Relaxed structures: KHgCl3

In KHgCl3, every K atom was replaced by Li, Na, Rb or Tl. Each began in the structure of KHgCl3, and the atoms and the lattice relaxed within its symmetry.

KHgCl3 (Pm-3m), unstable to distortion according to a learned potential, relaxed in r2SCAN (VASP):
{"group": "Pm-3m", "cell": {"a": 5.276}, "sites": [["Cl", "3c", 0, 0.5, 0.5], ["Hg", "1b", 0.5, 0.5, 0.5], ["K", "1a", 0, 0, 0]]}

LiHgCl3 (Pm-3m), unstable to distortion according to a learned potential, relaxed in r2SCAN (VASP):
{"group": "Pm-3m", "cell": {"a": 5.249}, "sites": [["Cl", "3c", 0, 0.5, 0.5], ["Hg", "1b", 0.5, 0.5, 0.5], ["Li", "1a", 0, 0, 0]]}

LiHgCl3 (Pm-3m), unstable to distortion according to a learned potential, relaxed in PBE (VASP):
{"group": "Pm-3m", "cell": {"a": 5.296}, "sites": [["Cl", "3c", 0, 0.5, 0.5], ["Hg", "1b", 0.5, 0.5, 0.5], ["Li", "1a", 0, 0, 0]]}

NaHgCl3 (Pm-3m), unstable to distortion according to a learned potential, relaxed in r2SCAN (VASP):
{"group": "Pm-3m", "cell": {"a": 5.255}, "sites": [["Cl", "3c", 0, 0.5, 0.5], ["Hg", "1b", 0.5, 0.5, 0.5], ["Na", "1a", 0, 0, 0]]}

NaHgCl3 (Pm-3m), unstable to distortion according to a learned potential, relaxed in PBE (VASP):
{"group": "Pm-3m", "cell": {"a": 5.308}, "sites": [["Cl", "3c", 0, 0.5, 0.5], ["Hg", "1b", 0.5, 0.5, 0.5], ["Na", "1a", 0, 0, 0]]}

RbHgCl3 (Pm-3m), unstable to distortion according to a learned potential, relaxed in PBE (VASP):
{"group": "Pm-3m", "cell": {"a": 5.363}, "sites": [["Cl", "3c", 0, 0.5, 0.5], ["Hg", "1b", 0.5, 0.5, 0.5], ["Rb", "1a", 0, 0, 0]]}

TlHgCl3 (Pm-3m), unstable to distortion according to a learned potential, relaxed in PBE (VASP):
{"group": "Pm-3m", "cell": {"a": 5.333}, "sites": [["Cl", "3c", 0, 0.5, 0.5], ["Hg", "1b", 0.5, 0.5, 0.5], ["Tl", "1a", 0, 0, 0]]}

RbHgCl3 (Pm-3m), held on the lattice of KHgCl3, relaxed in r2SCAN (VASP):
{"group": "Pm-3m", "cell": {"a": 5.276}, "sites": [["Cl", "3c", 0, 0.5, 0.5], ["Hg", "1b", 0.5, 0.5, 0.5], ["Rb", "1a", 0, 0, 0]]}

RbHgCl3 (Pm-3m), held on the lattice of KHgCl3, relaxed in PBE (VASP):
{"group": "Pm-3m", "cell": {"a": 5.339}, "sites": [["Cl", "3c", 0, 0.5, 0.5], ["Hg", "1b", 0.5, 0.5, 0.5], ["Rb", "1a", 0, 0, 0]]}
